Orthorhombic CoPd2Ni from first principles

The starting structure is that of Ni (Fm-3m), with 1/2 of the Ni replaced by Pd and 1/4 of the Ni replaced by Co in one ordered arrangement.

Method
The geometry is from PBEsol (420 eV cutoff) under symmetry constraints. Single-point runs followed with r2SCAN. Values from the machine-learned potential MACE-MPA-0 follow a separate relaxation.

Computing times, on virtual CPUs of a shared Intel Xeon (Granite Rapids) server
Method | k-points | One run
PBEsol | 15×11×7 | 51 s on 8 CPUs
r2SCAN | 15×11×7 | 3.8 min on 2 CPUs
MACE-MPA-0 | n/a | under 1 s on 1 CPU
One run is the wall time to compute the 4-atom cell from scratch, at fixed geometry with those k-points, plus any analysis of its bands, orbitals and charges, which differs between methods.

The density of states is a broadened average over interpolated bands, and can be 20% or more from the value at the Fermi level itself. The Fermi velocity is from interpolated bands, which at times puts it 10 to 20% too low. Bulk CoPd2Ni was computed with parallel spins. At its relaxed geometry under PBEsol, one antiparallel start ends about 55 meV per magnetic atom higher, and no other order was tried.

Structure
The crystal is orthorhombic (Pmm2). Its primitive cell in JSON:
{"lattice_angstrom": [[2.6373, 0.0, 0.0], [0.0, 3.6052, 0.0], [0.0, 0.0, 5.3346]], "species": ["Co", "Ni", "Pd", "Pd"], "fractional": [[0.0, 0.0, 0.4867], [0.5, 0.5, 0.2641], [0.0, 0.0, 0.0166], [0.5, 0.5, 0.7327]]}

Properties
Property | PBEsol | MACE-MPA-0 | r2SCAN
Formation energy (eV/atom) | 0.049 | 0.039 | n/a
Spin moment per atom (μB) | 0.80 | n/a | 0.86
Volume per atom (Å³) | 12.68 | 13.40 | n/a
Bulk modulus (GPa) | n/a | 182 | n/a
Density of states at E_F (states/eV per atom) | 1.05 | n/a | 0.78
Mean Fermi velocity (10⁵ m/s) | 3.0 | n/a | 3.8

It has no band gap in PBEsol, and the states at the Fermi level are mainly Co d, Pd d and Ni d.

Stability
At 0 K, MACE-MPA-0 finds no imaginary vibration in a supercell of 64 atoms. In PBEsol it is unstable against its elements.